Relaxed structures: HfZr2NbO8

In HfZr2NbO8, every O atom was replaced by S or Se. Each began in the structure of HfZr2NbO8, and the atoms and the lattice relaxed within its symmetry.

HfZr2NbS8 (I4/mmm), unstable to distortion according to a learned potential, relaxed in PBEsol (VASP):
{"group": "I4/mmm", "cell": {"a": 6.124, "c": 12.24}, "sites": [["Hf", "2a", 0, 0, 0], ["Nb", "2b", 0, 0, 0.5], ["S", "16m", 0.2468, 0.2468, 0.3777], ["Zr", "4d", 0, 0.5, 0.25]]}

HfZr2NbSe8 (I4/mmm), unstable to distortion according to a learned potential, relaxed in PBEsol (VASP):
{"group": "I4/mmm", "cell": {"a": 6.454, "c": 12.862}, "sites": [["Hf", "2a", 0, 0, 0], ["Nb", "2b", 0, 0, 0.5], ["Se", "16m", 0.2469, 0.2469, 0.3776], ["Zr", "4d", 0, 0.5, 0.25]]}
